Relaxed structures from a DFT study of interstitial Co in BP (F-43m)

They can include metastable forms and reference structures, such as a clean host or a free molecule. Learned potentials proposed many of the starting structures, and made any amorphous part.

A periodic cell (B27CoP27, charge +3), relaxed in r2SCAN with forces of up to 0.14 eV/Å left:
55
Lattice="-6.8043 0 6.8043 0 6.8043 6.8043 -6.8043 6.8043 0" pbc="T T T"
B -0.018 2.24 2.228
B -2.284 4.514 2.249
B -4.557 6.773 2.218
P -3.414 3.388 3.388
P -5.669 5.661 3.401
P -7.943 7.94 3.4
B -2.281 2.265 4.521
B -4.541 4.518 4.522
B -0.022 4.54 4.539
B -6.802 6.804 4.504
B -2.26 6.77 4.537
B -4.633 8.956 4.499
B -9.037 4.592 4.558
P -5.676 3.394 5.66
P -3.417 5.65 5.663
P -7.907 5.695 5.673
P -10.212 7.934 5.657
P -5.696 7.923 5.701
P -7.956 10.193 5.664
B -4.558 2.243 6.786
B -6.817 4.516 6.777
B -2.259 4.545 6.791
B -9.092 6.789 6.773
B -4.534 6.789 6.79
B -0.012 6.79 6.8
B -2.269 9.031 6.788
B -6.824 9.075 6.793
B -4.575 11.333 6.782
P -7.948 3.398 7.923
P -10.207 5.648 7.916
P -5.695 5.669 7.914
P -12.487 7.92 7.92
P -7.946 7.908 7.916
P -3.42 7.928 7.938
P -10.218 10.197 7.867
P -5.685 10.187 7.935
P -7.948 12.47 7.932
B -4.57 4.572 9.013
B -9.047 9.03 9
B -6.808 11.348 9.046
B -6.82 6.787 9.065
B -2.264 6.806 9.052
B -4.55 9.062 9.064
P -7.952 5.648 10.188
P -10.216 7.837 10.207
P -5.688 7.927 10.189
P -12.553 10.212 10.198
P -7.884 10.188 10.212
P -10.228 12.538 10.204
Co -10.227 10.145 10.257
B -4.568 6.809 11.343
B -6.808 9.04 11.347
P -7.941 7.909 12.471
P -10.171 10.233 12.536
P -12.497 12.476 12.47

A periodic cell (B27CoP27, charge +3, net moment 4 μB), relaxed in r2SCAN with forces of up to 0.17 eV/Å left:
55
Lattice="-6.8043 0 6.8043 0 6.8043 6.8043 -6.8043 6.8043 0" pbc="T T T"
B -2.252 2.251 0.007
B -4.552 4.55 0.007
B -6.804 6.802 0.005
B -2.254 0.008 2.252
B -4.534 2.268 2.268
B -0.01 2.251 2.252
B -6.794 4.549 2.252
B -2.27 4.532 2.268
B -4.55 6.793 2.252
P -3.402 3.4 3.406
P -5.666 5.663 3.41
P -7.942 7.942 3.41
B -2.272 2.27 4.536
B -4.532 4.531 4.536
B -6.804 6.803 4.522
B -4.553 0.01 4.559
B -6.792 2.25 4.558
B -9.027 4.577 4.572
B -0.012 4.55 4.558
B -2.251 6.79 4.559
B -4.581 9.027 4.572
P -5.665 3.405 5.673
P -7.917 5.692 5.695
P -3.405 5.663 5.673
P -10.203 7.942 5.673
P -5.692 7.913 5.694
P -7.943 10.2 5.673
B -4.552 2.251 6.8
B -6.801 4.522 6.803
B -2.252 4.55 6.8
B -9.084 6.806 6.804
B -4.524 6.799 6.804
B -6.807 9.083 6.803
P -7.943 3.405 7.939
P -10.202 5.662 7.939
P -5.694 5.694 7.924
P -12.48 7.932 7.937
P -7.914 7.911 7.924
P -3.406 7.943 7.939
P -10.206 10.205 7.86
P -5.666 10.2 7.94
P -7.933 12.478 7.938
B -4.573 4.568 9.028
B -9.035 9.036 9.028
B -6.804 6.802 9.087
P -7.942 5.664 10.209
P -10.21 7.847 10.217
P -5.666 7.941 10.209
P -12.561 10.2 10.217
Co -10.207 10.205 10.205
P -7.852 10.209 10.217
P -10.202 12.562 10.217
P -7.933 7.931 12.482
P -12.48 12.478 12.481
P -10.206 10.205 12.554

A periodic cell (B27CoP27, charge +3, net moment 2 μB), relaxed in r2SCAN with forces of up to 0.25 eV/Å left:
55
Lattice="-6.8043 0 6.8043 0 6.8043 6.8043 -6.8043 6.8043 0" pbc="T T T"
B -6.804 6.802 0.002
B -2.254 0.01 2.244
B -0.01 2.253 2.244
B -6.794 4.549 2.245
B -4.55 6.791 2.244
B -2.27 4.532 2.262
P -3.402 3.4 3.411
P -5.668 5.666 3.416
P -7.939 7.94 3.416
B -4.553 0.009 4.547
B -6.795 2.25 4.547
B -2.272 2.271 4.531
B -4.532 4.53 4.531
B -0.01 4.55 4.547
B -6.803 6.803 4.518
B -2.252 6.791 4.547
B -9.007 4.599 4.557
B -4.601 9.006 4.556
P -5.668 3.401 5.676
P -7.915 5.69 5.713
P -3.404 5.665 5.676
P -10.204 7.94 5.675
P -5.692 7.916 5.714
P -7.941 10.204 5.676
B -4.55 2.252 6.791
B -6.798 4.525 6.799
B -2.254 4.549 6.792
B -9.082 6.807 6.799
B -4.527 6.797 6.8
B -6.811 9.08 6.8
B -4.55 11.351 6.801
P -7.939 3.406 7.946
P -10.202 5.665 7.947
P -5.682 5.68 7.939
P -12.477 7.933 7.939
P -7.927 7.923 7.939
P -3.407 7.939 7.948
P -10.206 10.204 7.867
P -5.67 10.199 7.947
P -7.936 12.476 7.94
B -4.559 4.559 9.014
B -9.049 9.046 9.015
B -6.805 6.802 9.077
B -4.535 9.073 9.067
P -7.94 5.665 10.213
P -10.214 7.86 10.222
P -5.669 7.939 10.213
P -12.549 10.197 10.223
P -7.864 10.212 10.223
P -10.198 12.55 10.223
Co -10.207 10.206 10.256
P -7.933 7.929 12.485
P -12.481 12.48 12.485
P -10.206 10.206 12.557
B -9.059 9.058 13.605

A periodic cell (B27CoP27, charge +1, net moment 2 μB), relaxed in r2SCAN:
55
Lattice="-6.8043 0 6.8043 0 6.8043 6.8043 -6.8043 6.8043 0" pbc="T T T"
B -2.242 0.021 2.245
B -6.785 4.559 2.246
B -4.524 2.279 2.261
P -3.392 3.411 3.387
P -5.66 5.678 3.388
P -7.927 7.948 3.388
B -4.542 0.023 4.544
B -6.781 2.261 4.544
B -2.258 2.279 4.526
B -4.524 4.544 4.527
B -6.794 6.812 4.524
B -9.023 4.587 4.573
B -4.562 9.041 4.575
P -5.658 3.413 5.653
P -7.913 5.694 5.667
P -3.393 5.678 5.654
P -10.193 7.949 5.653
P -5.675 7.931 5.667
P -7.927 10.214 5.654
B -6.793 0.01 6.8
B -9.045 2.262 6.81
B -4.539 2.264 6.783
B -6.795 4.54 6.793
B -11.345 4.561 6.81
B -2.244 4.558 6.784
B -9.067 6.812 6.794
B -4.52 6.815 6.794
B -6.791 9.086 6.794
P -10.195 10.215 7.848
P -7.927 3.413 7.924
P -10.193 5.678 7.924
P -5.677 5.696 7.903
P -12.464 7.946 7.92
P -7.91 7.931 7.903
P -3.393 7.948 7.923
P -5.66 10.214 7.924
P -7.927 12.485 7.919
B -4.572 4.595 9.018
B -9.014 9.031 9.02
B -6.803 2.264 9.05
B -9.063 4.543 9.067
B -11.344 6.801 9.051
B -6.793 6.814 9.07
P -7.928 5.678 10.189
P -10.191 7.87 10.192
P -5.658 7.95 10.19
P -12.538 10.219 10.192
Co -10.195 10.22 10.176
P -7.852 10.21 10.191
P -10.2 12.564 10.191
B -6.805 4.561 11.347
B -9.045 6.8 11.347
P -7.924 7.943 12.464
P -10.196 10.215 12.54
P -12.468 12.488 12.464

A periodic cell (B27CoP27, charge -1), relaxed in r2SCAN:
55
Lattice="-6.8043 0 6.8043 0 6.8043 6.8043 -6.8043 6.8043 0" pbc="T T T"
B -2.277 2.277 0.025
B -4.547 4.545 0.023
B -6.815 6.814 0.024
B -2.278 0.012 2.288
B -4.547 2.277 2.288
B -0.01 2.279 2.289
B -6.815 4.545 2.288
B -2.279 4.546 2.288
B -4.547 6.812 2.288
P -3.413 3.411 3.415
P -5.684 5.682 3.414
P -7.946 7.946 3.414
B -4.55 0.014 4.56
B -6.811 2.275 4.559
B -4.547 4.546 4.558
B -0.014 4.547 4.561
B -9.052 4.577 4.616
B -6.816 6.813 4.557
B -2.275 6.809 4.56
B -4.575 9.044 4.62
B -9.083 9.081 4.558
P -5.682 3.411 5.685
P -7.948 5.681 5.676
P -3.411 5.681 5.685
P -10.219 7.947 5.685
P -5.684 7.945 5.677
P -7.948 10.217 5.685
B -4.548 2.278 6.822
B -2.277 4.547 6.822
B -6.82 4.552 6.817
B -9.077 6.809 6.817
B -4.554 6.818 6.817
B -6.811 9.075 6.818
P -7.945 3.413 7.947
P -10.216 5.682 7.946
P -5.691 5.689 7.931
P -7.939 7.938 7.93
P -3.414 7.945 7.946
P -10.217 10.217 7.917
P -5.684 10.214 7.946
P -12.482 7.951 7.952
P -7.952 12.481 7.953
B -4.609 4.616 9.058
B -6.816 6.814 9.079
B -9.02 9.016 9.058
P -7.946 5.681 10.219
P -10.206 7.915 10.211
P -5.683 7.945 10.218
P -12.515 10.228 10.212
Co -10.228 10.215 10.155
P -7.92 10.203 10.21
P -10.227 12.517 10.211
P -7.951 7.95 12.486
P -10.217 10.214 12.519
P -12.483 12.481 12.486

A periodic cell (B27CoP27, net moment 1 μB), relaxed in r2SCAN with forces of up to 0.16 eV/Å left:
55
Lattice="-6.8043 0 6.8043 0 6.8043 6.8043 -6.8043 6.8043 0" pbc="T T T"
B -2.251 0.014 2.251
B -4.527 2.277 2.262
B -6.793 4.554 2.251
P -3.391 3.411 3.386
P -5.662 5.681 3.387
P -7.924 7.946 3.387
B -4.534 0.015 4.535
B -6.794 2.268 4.536
B -2.256 2.278 4.526
B -4.526 4.544 4.526
B -6.793 6.813 4.529
B -9.028 4.587 4.596
B -4.558 9.04 4.595
P -5.662 3.411 5.652
P -7.916 5.69 5.664
P -3.392 5.679 5.652
P -10.195 7.948 5.652
P -5.671 7.937 5.664
P -7.924 10.215 5.653
B -6.793 0.009 6.799
B -9.056 2.273 6.808
B -4.531 2.271 6.782
B -11.335 4.549 6.808
B -6.793 4.546 6.792
B -2.251 4.551 6.783
B -9.063 6.812 6.792
B -4.524 6.815 6.792
B -6.793 9.08 6.793
P -7.922 3.414 7.923
P -10.192 5.681 7.922
P -5.669 5.689 7.909
P -12.46 7.948 7.918
P -7.918 7.937 7.909
P -3.394 7.946 7.923
P -10.196 10.215 7.868
P -5.664 10.213 7.923
P -7.931 12.483 7.918
B -4.564 4.593 9.016
B -9.024 9.033 9.017
B -6.793 2.269 9.055
B -9.06 4.545 9.067
B -11.335 6.808 9.055
B -6.793 6.814 9.057
P -7.923 5.68 10.19
P -10.193 7.898 10.193
P -5.664 7.946 10.19
P -12.508 10.215 10.195
Co -10.195 10.219 10.173
P -7.883 10.216 10.195
P -10.197 12.533 10.193
B -6.793 4.554 11.34
B -9.052 6.807 11.339
P -7.931 7.947 12.465
P -10.196 10.215 12.514
P -12.46 12.484 12.464

A periodic cell (B27CoP27, charge +2, net moment 1 μB), relaxed in r2SCAN:
55
Lattice="-6.8043 0 6.8043 0 6.8043 6.8043 -6.8043 6.8043 0" pbc="T T T"
B -0.021 2.24 2.238
B -4.563 6.781 2.236
B -2.281 4.521 2.257
P -3.414 3.389 3.391
P -5.682 5.657 3.394
P -7.949 7.926 3.394
B -2.28 2.256 4.52
B -4.546 4.522 4.52
B -0.021 4.538 4.535
B -6.815 6.792 4.518
B -2.263 6.78 4.536
B -9.035 4.574 4.561
B -4.595 9.011 4.563
P -5.681 3.391 5.656
P -7.93 5.676 5.683
P -3.416 5.656 5.657
P -10.216 7.926 5.656
P -5.7 7.909 5.683
P -7.95 10.192 5.657
B -4.562 2.241 6.776
B -6.815 4.515 6.788
B -2.265 4.537 6.776
B -9.092 6.792 6.788
B -4.539 6.792 6.788
B -0.011 6.792 6.793
B -2.262 9.045 6.803
B -6.816 9.067 6.789
B -4.562 11.343 6.802
P -10.218 10.194 7.846
P -7.947 3.392 7.932
P -10.215 5.658 7.932
P -5.695 5.671 7.916
P -12.488 7.924 7.921
P -7.936 7.912 7.917
P -3.415 7.925 7.931
P -5.682 10.191 7.931
P -7.947 12.464 7.92
B -4.581 4.559 9.006
B -2.263 6.803 9.041
B -9.048 9.026 9.002
B -6.804 11.344 9.04
B -6.816 6.791 9.066
B -4.546 9.061 9.061
P -7.95 5.656 10.195
P -10.225 7.846 10.204
P -5.681 7.927 10.194
P -12.56 10.189 10.201
Co -10.212 10.188 10.201
P -7.872 10.201 10.202
P -10.211 12.54 10.202
B -4.564 6.802 11.339
B -6.806 9.044 11.339
P -7.945 7.921 12.468
P -12.489 12.465 12.468
P -10.216 10.194 12.551

A periodic cell (B27CoP27, charge +2, net moment 3 μB), relaxed in r2SCAN with forces of up to 0.25 eV/Å left:
55
Lattice="-6.8043 0 6.8043 0 6.8043 6.8043 -6.8043 6.8043 0" pbc="T T T"
B -0.019 2.243 2.239
B -4.561 6.781 2.239
B -2.28 4.522 2.252
P -3.413 3.39 3.39
P -5.68 5.655 3.393
P -7.95 7.928 3.393
B -2.282 2.259 4.522
B -4.544 4.519 4.522
B -0.022 4.539 4.54
B -6.815 6.792 4.511
B -2.263 6.778 4.541
B -9.029 4.58 4.555
B -4.602 9.003 4.556
P -5.679 3.391 5.659
P -7.93 5.677 5.685
P -3.415 5.654 5.659
P -10.215 7.929 5.659
P -5.701 7.906 5.685
P -7.951 10.192 5.658
B -4.559 2.243 6.785
B -6.812 4.517 6.791
B -2.266 4.536 6.785
B -9.09 6.795 6.792
B -4.541 6.788 6.792
B -0.011 6.792 6.796
B -2.266 9.047 6.795
B -6.818 9.066 6.791
B -4.56 11.34 6.795
P -7.95 3.393 7.925
P -10.215 5.655 7.925
P -5.695 5.672 7.913
P -12.487 7.924 7.922
P -7.935 7.912 7.912
P -3.416 7.928 7.926
P -10.217 10.194 7.855
P -5.681 10.191 7.925
P -7.947 12.464 7.922
B -4.58 4.56 9.013
B -2.265 6.802 9.043
B -9.049 9.024 9.012
B -6.806 11.341 9.044
B -6.815 6.792 9.067
B -4.546 9.062 9.057
P -7.95 5.655 10.193
P -10.22 7.848 10.199
P -5.68 7.928 10.193
P -12.558 10.191 10.2
Co -10.216 10.19 10.213
P -7.876 10.196 10.2
P -10.215 12.538 10.199
B -4.562 6.805 11.345
B -6.803 9.044 11.344
P -7.945 7.92 12.464
P -10.217 10.193 12.532
P -12.49 12.468 12.464

A periodic cell (B64CoP64, charge +1, net moment 2 μB), relaxed in r2SCAN:
129
Lattice="-9.0723 0 9.0723 0 9.0723 9.0723 -9.0723 9.0723 0" pbc="T T T"
B -0.002 0.003 0
B -2.267 2.267 -0.001
B -4.521 4.521 0.015
B -6.82 6.82 0.015
B -2.264 0.003 2.264
B -4.533 2.269 2.266
B -0.004 2.265 2.263
B -6.803 4.538 2.271
B -2.269 4.533 2.267
B -9.071 6.808 2.267
B -4.538 6.803 2.27
B -6.807 9.073 2.267
P -3.404 3.403 3.402
P -5.67 5.67 3.405
P -7.935 7.937 3.402
P -10.206 10.206 3.402
B -4.52 0.02 4.518
B -6.802 2.271 4.537
B -2.268 2.269 4.531
B -9.069 4.538 4.537
B -4.536 4.536 4.536
B -0.019 4.521 4.519
B -11.32 6.821 4.519
B -6.804 6.804 4.536
B -2.271 6.803 4.537
B -9.071 9.072 4.531
B -4.538 9.07 4.537
B -6.82 11.323 4.519
P -5.67 3.405 5.67
P -7.935 5.67 5.671
P -3.405 5.67 5.671
P -10.198 7.945 5.67
P -5.67 7.935 5.671
P -12.468 10.214 5.67
P -7.944 10.199 5.67
P -10.214 12.469 5.671
B -6.819 0.018 6.817
B -9.073 2.269 6.805
B -4.537 2.271 6.802
B -11.324 4.523 6.816
B -6.804 4.536 6.805
B -2.271 4.537 6.802
B -9.07 6.804 6.802
B -4.536 6.805 6.805
B -0.018 6.82 6.818
B -11.334 9.08 6.801
B -6.804 9.07 6.802
B -2.268 9.073 6.805
B -9.079 11.334 6.801
B -4.522 11.325 6.818
B -13.56 6.852 6.852
B -6.853 13.559 6.851
P -7.938 3.402 7.937
P -10.2 5.671 7.942
P -5.67 5.67 7.936
P -7.938 7.938 7.938
P -3.402 7.939 7.936
P -14.742 10.214 7.942
P -10.207 10.206 7.941
P -5.671 10.199 7.941
P -12.475 12.474 7.938
P -10.214 14.742 7.942
P -12.452 7.96 7.958
P -7.961 12.452 7.96
B -6.807 2.269 9.071
B -9.073 4.534 9.071
B -4.537 4.538 9.069
B -11.335 6.801 9.077
B -6.804 6.803 9.069
B -2.268 6.809 9.071
B -13.613 9.078 9.077
B -9.071 9.072 9.072
B -4.533 9.074 9.071
B -11.341 11.342 9.072
B -6.8 11.335 9.077
B -9.078 13.614 9.077
P -10.208 3.402 10.204
P -12.47 5.67 10.212
P -7.943 5.67 10.198
P -14.742 7.942 10.213
P -10.207 7.939 10.205
P -5.67 7.943 10.197
P -17.011 10.205 10.205
P -12.474 10.205 10.205
P -7.939 10.207 10.206
P -3.401 10.207 10.205
P -14.743 12.47 10.198
P -10.205 12.474 10.206
P -5.671 12.471 10.212
P -12.469 14.743 10.197
P -7.942 14.742 10.213
P -10.205 17.011 10.204
B -6.82 4.52 11.324
B -9.079 6.801 11.333
B -4.519 6.822 11.322
B -11.342 9.071 11.341
B -6.801 9.079 11.333
B -13.613 11.334 11.332
B -9.072 11.341 11.341
B -11.334 13.614 11.333
P -12.451 12.451 12.449
P -14.742 14.744 12.393
P -10.214 5.671 12.468
P -12.475 7.937 12.475
P -7.96 7.96 12.45
P -14.742 10.199 12.469
P -10.206 10.206 12.472
P -5.671 10.215 12.467
P -17.017 12.468 12.469
P -7.938 12.474 12.474
P -10.197 14.741 12.467
P -12.468 17.016 12.47
B -6.854 6.853 13.558
B -9.078 9.078 13.611
B -11.335 11.334 13.611
B -13.56 13.559 13.558
P -10.214 7.943 14.74
P -12.471 10.2 14.741
P -7.943 10.214 14.74
P -14.743 12.398 14.74
P -10.2 12.47 14.74
P -17.089 14.743 14.741
Co -14.743 14.746 14.737
P -12.397 14.745 14.738
P -14.741 17.09 14.739
P -10.206 10.207 17.009
P -12.47 12.472 17.012
P -17.014 17.015 17.012
P -14.744 14.743 17.085

A periodic cell (B64CoP64, charge -1), relaxed in r2SCAN:
129
Lattice="-9.0723 0 9.0723 0 9.0723 9.0723 -9.0723 9.0723 0" pbc="T T T"
B -4.532 4.533 0.006
B -6.807 6.807 0.005
P -3.401 3.401 3.401
P -5.67 5.67 3.4
P -7.939 7.939 3.4
P -10.206 10.206 3.4
B -4.535 0.004 4.534
B -4.536 4.537 4.534
B -0.004 4.535 4.534
B -11.337 6.806 4.534
B -6.804 6.806 4.534
B -9.073 9.073 4.538
B -11.34 11.34 4.538
B -6.806 11.337 4.534
P -5.67 3.401 5.668
P -7.938 5.67 5.668
P -3.401 5.67 5.668
P -10.206 7.939 5.669
P -5.67 7.939 5.668
P -12.473 10.205 5.669
P -7.94 10.206 5.669
P -10.206 12.473 5.669
B -6.807 0.005 6.807
B -4.536 2.268 6.803
B -11.334 4.533 6.808
B -6.804 4.537 6.802
B -2.268 4.537 6.803
B -9.072 6.805 6.803
B -4.536 6.806 6.803
B -0.006 6.807 6.806
B -11.338 9.075 6.806
B -6.804 9.073 6.804
B -9.075 11.339 6.806
B -4.532 11.334 6.808
B -13.568 6.841 6.855
B -6.841 13.569 6.855
P -7.938 3.401 7.938
P -10.206 5.67 7.94
P -5.67 5.67 7.937
P -12.469 7.944 7.941
P -7.939 7.939 7.938
P -3.402 7.938 7.938
P -14.742 10.205 7.939
P -10.206 10.206 7.935
P -5.67 10.206 7.94
P -12.474 12.473 7.938
P -7.944 12.468 7.941
P -10.206 14.742 7.94
B -6.801 2.269 9.071
B -9.072 4.54 9.071
B -4.537 4.537 9.072
B -11.339 6.81 9.073
B -6.804 6.805 9.071
B -2.269 6.801 9.071
B -13.604 9.074 9.073
B -9.074 9.074 9.071
B -4.54 9.072 9.071
B -11.339 11.34 9.071
B -6.809 11.339 9.073
B -9.074 13.604 9.073
P -10.205 3.401 10.205
P -12.471 5.67 10.205
P -7.94 5.67 10.205
P -14.742 7.94 10.205
P -10.208 7.937 10.203
P -5.67 7.94 10.206
P -17.01 10.206 10.205
P -12.475 10.205 10.204
P -7.938 10.207 10.203
P -3.401 10.205 10.205
P -14.743 12.472 10.205
P -10.205 12.474 10.204
P -5.67 12.471 10.205
P -12.473 14.742 10.205
P -7.941 14.741 10.205
P -10.207 17.01 10.205
B -11.339 4.539 11.339
B -6.806 4.535 11.335
B -13.608 6.805 11.339
B -9.078 6.81 11.333
B -4.535 6.807 11.335
B -15.874 9.073 11.339
B -11.34 9.073 11.338
B -6.81 9.078 11.333
B -18.141 11.344 11.343
B -13.605 11.336 11.334
B -9.073 11.34 11.338
B -4.538 11.34 11.34
B -11.336 13.605 11.334
B -6.804 13.608 11.339
B -9.073 15.875 11.339
B -11.344 18.141 11.343
P -14.744 14.743 12.437
P -10.205 5.67 12.471
P -12.474 7.938 12.473
P -7.951 7.951 12.458
P -14.743 10.207 12.471
P -10.206 10.206 12.473
P -5.67 10.205 12.471
P -17.006 12.479 12.477
P -12.464 12.463 12.46
P -7.938 12.473 12.473
P -10.207 14.742 12.471
P -12.479 17.005 12.478
B -11.339 6.806 13.607
B -6.868 6.869 13.556
B -13.607 9.075 13.607
B -9.077 9.077 13.6
B -11.336 11.337 13.601
B -6.805 11.339 13.607
B -13.548 13.548 13.564
B -9.073 13.608 13.607
P -10.205 7.941 14.741
P -12.471 10.207 14.741
P -7.941 10.204 14.741
P -14.736 12.44 14.741
P -10.207 12.471 14.742
P -17.043 14.748 14.738
Co -14.75 14.749 14.687
P -12.441 14.735 14.741
P -14.749 17.043 14.739
B -11.34 9.072 15.873
B -9.072 11.341 15.873
P -10.206 10.206 17.009
P -12.476 12.477 17.007
P -14.741 14.741 17.044
P -17.007 17.006 17.006
B -9.069 9.07 18.141
B -11.342 11.343 18.141

A periodic cell (B64CoP64, net moment 1 μB), relaxed in r2SCAN:
129
Lattice="-9.0723 0 9.0723 0 9.0723 9.0723 -9.0723 9.0723 0" pbc="T T T"
B 0 0 0
B -2.267 2.269 0
B -4.522 4.528 0.009
B -6.817 6.813 0.009
B -2.268 0.001 2.267
B -4.535 2.27 2.269
B 0 2.268 2.267
B -6.803 4.538 2.267
B -2.268 4.536 2.268
B -9.073 6.806 2.268
B -4.538 6.804 2.268
B -6.806 9.072 2.268
P -3.401 3.401 3.403
P -5.67 5.669 3.403
P -7.94 7.938 3.403
P -10.206 10.206 3.401
B -4.522 0.01 4.527
B -6.804 2.268 4.535
B -2.267 2.268 4.537
B -9.071 4.537 4.535
B -4.536 4.536 4.536
B -0.013 4.531 4.53
B -11.328 6.81 4.531
B -6.805 6.805 4.536
B -2.27 6.805 4.535
B -9.074 9.073 4.537
B -4.537 9.073 4.535
B -6.818 11.331 4.527
P -5.67 3.401 5.669
P -7.938 5.67 5.669
P -3.402 5.67 5.669
P -10.202 7.94 5.67
P -5.67 7.938 5.669
P -12.47 10.21 5.67
P -7.943 10.201 5.671
P -10.21 12.472 5.67
B -6.818 0.009 6.811
B -9.073 2.268 6.803
B -4.538 2.268 6.804
B -11.327 4.531 6.809
B -6.804 4.537 6.803
B -2.27 4.537 6.804
B -9.07 6.805 6.804
B -4.536 6.805 6.803
B -0.013 6.81 6.808
B -11.335 9.077 6.804
B -6.802 9.074 6.804
B -9.078 11.337 6.804
B -4.521 11.332 6.811
B -6.854 13.563 6.85
B -13.557 6.85 6.852
P -7.939 3.402 7.936
P -10.202 5.67 7.94
P -5.67 5.67 7.936
P -7.936 7.938 7.938
P -3.401 7.937 7.936
P -14.744 10.206 7.941
P -10.206 10.206 7.939
P -5.668 10.206 7.94
P -12.477 12.474 7.938
P -10.21 14.742 7.94
P -12.461 7.953 7.954
P -7.952 12.458 7.953
B -6.805 2.27 9.07
B -9.072 4.537 9.071
B -4.538 4.538 9.072
B -11.335 6.806 9.076
B -6.802 6.804 9.072
B -2.268 6.805 9.071
B -13.606 9.077 9.076
B -9.072 9.073 9.071
B -4.535 9.072 9.071
B -11.342 11.342 9.072
B -6.806 11.336 9.076
B -9.077 13.609 9.075
P -10.205 3.401 10.205
P -12.469 5.671 10.21
P -7.944 5.671 10.201
P -14.743 7.941 10.208
P -10.206 7.938 10.205
P -5.67 7.942 10.204
P -17.01 10.206 10.205
P -12.474 10.205 10.205
P -7.939 10.206 10.205
P -3.402 10.206 10.205
P -14.743 12.47 10.204
P -10.206 12.473 10.205
P -5.669 12.47 10.207
P -12.469 14.741 10.201
P -7.943 14.741 10.21
P -10.207 17.01 10.206
B -6.818 4.528 11.33
B -9.078 6.806 11.335
B -4.523 6.814 11.329
B -11.34 9.073 11.34
B -6.807 9.079 11.334
B -13.606 11.336 11.334
B -9.073 11.341 11.34
B -11.336 13.609 11.336
P -14.743 14.742 12.413
P -10.21 5.67 12.47
P -12.475 7.938 12.472
P -7.951 7.954 12.458
P -14.743 10.204 12.47
P -10.206 10.206 12.474
P -5.669 10.207 12.47
P -17.016 12.475 12.474
P -12.461 12.458 12.458
P -7.937 12.474 12.472
P -10.203 14.742 12.471
P -12.469 17.008 12.474
B -6.858 6.853 13.561
B -9.077 9.077 13.608
B -11.335 11.337 13.608
B -13.557 13.562 13.565
P -10.21 7.94 14.741
P -12.469 10.201 14.741
P -7.943 10.21 14.741
P -14.744 12.415 14.742
P -10.201 12.471 14.741
P -17.059 14.742 14.741
Co -14.744 14.746 14.734
P -12.425 14.741 14.743
P -14.741 17.068 14.741
B -11.339 9.073 15.876
P -10.206 10.206 17.011
P -12.468 12.475 17.009
P -17.016 17.008 17.009
P -14.742 14.742 17.067

A periodic cell (B27CoP27, charge +1, net moment 2 μB), relaxed in HSE06:
55
Lattice="-6.8043 0 6.8043 0 6.8043 6.8043 -6.8043 6.8043 0" pbc="T T T"
B -2.242 0.021 2.245
B -6.785 4.559 2.246
B -4.524 2.279 2.261
P -3.392 3.411 3.387
P -5.66 5.678 3.388
P -7.927 7.948 3.388
B -4.542 0.023 4.544
B -6.781 2.261 4.544
B -2.258 2.279 4.526
B -4.524 4.544 4.527
B -6.794 6.812 4.524
B -9.023 4.587 4.573
B -4.562 9.041 4.575
P -5.658 3.413 5.653
P -7.913 5.694 5.667
P -3.393 5.678 5.654
P -10.193 7.949 5.653
P -5.675 7.931 5.667
P -7.927 10.214 5.654
B -6.793 0.01 6.8
B -9.045 2.262 6.81
B -4.539 2.264 6.783
B -6.795 4.54 6.793
B -11.345 4.561 6.81
B -2.244 4.558 6.784
B -9.067 6.812 6.794
B -4.52 6.815 6.794
B -6.791 9.086 6.794
P -10.195 10.215 7.848
P -7.927 3.413 7.924
P -10.193 5.678 7.924
P -5.677 5.696 7.903
P -12.464 7.946 7.92
P -7.91 7.931 7.903
P -3.393 7.948 7.923
P -5.66 10.214 7.924
P -7.927 12.485 7.919
B -4.572 4.595 9.018
B -9.014 9.031 9.02
B -6.803 2.264 9.05
B -9.063 4.543 9.067
B -11.344 6.801 9.051
B -6.793 6.814 9.07
P -7.928 5.678 10.189
P -10.191 7.87 10.192
P -5.658 7.95 10.19
P -12.538 10.219 10.192
Co -10.195 10.22 10.176
P -7.852 10.21 10.191
P -10.2 12.564 10.191
B -6.805 4.561 11.347
B -9.045 6.8 11.347
P -7.924 7.943 12.464
P -10.196 10.215 12.54
P -12.468 12.488 12.464

A periodic cell (B27CoP27, net moment 1 μB), relaxed in HSE06:
55
Lattice="-6.8043 0 6.8043 0 6.8043 6.8043 -6.8043 6.8043 0" pbc="T T T"
B -6.784 4.555 2.25
B -2.254 0.017 2.252
B -4.526 2.278 2.262
P -3.391 3.411 3.386
P -5.658 5.682 3.384
P -7.928 7.945 3.384
B -4.53 0.021 4.538
B -6.782 2.268 4.541
B -2.257 2.277 4.527
B -4.526 4.544 4.527
B -6.793 6.814 4.527
B -9.028 4.581 4.583
B -4.558 9.045 4.583
P -5.656 3.411 5.659
P -7.917 5.688 5.661
P -3.393 5.676 5.655
P -10.194 7.949 5.656
P -5.669 7.939 5.661
P -7.931 10.215 5.658
B -6.794 0.008 6.797
B -9.057 2.27 6.804
B -4.529 2.27 6.789
B -6.795 4.546 6.795
B -11.333 4.552 6.804
B -2.253 4.552 6.789
B -9.061 6.812 6.796
B -4.525 6.815 6.795
B -6.792 9.081 6.795
P -7.929 3.41 7.92
P -10.195 5.679 7.922
P -5.672 5.691 7.908
P -12.462 7.946 7.922
P -7.915 7.936 7.909
P -3.392 7.948 7.922
P -10.195 10.215 7.871
P -5.658 10.216 7.92
P -7.929 12.485 7.923
B -4.566 4.593 9.024
B -9.021 9.033 9.025
B -6.802 2.267 9.054
B -9.061 4.545 9.065
B -11.333 6.806 9.056
B -6.793 6.813 9.063
P -7.928 5.681 10.192
P -10.189 7.891 10.188
P -5.659 7.946 10.191
P -12.53 10.218 10.191
Co -10.195 10.218 10.165
P -7.86 10.213 10.192
P -10.202 12.54 10.188
B -6.805 4.554 11.345
B -9.056 6.802 11.343
P -7.929 7.947 12.458
P -10.195 10.216 12.511
P -12.461 12.484 12.458
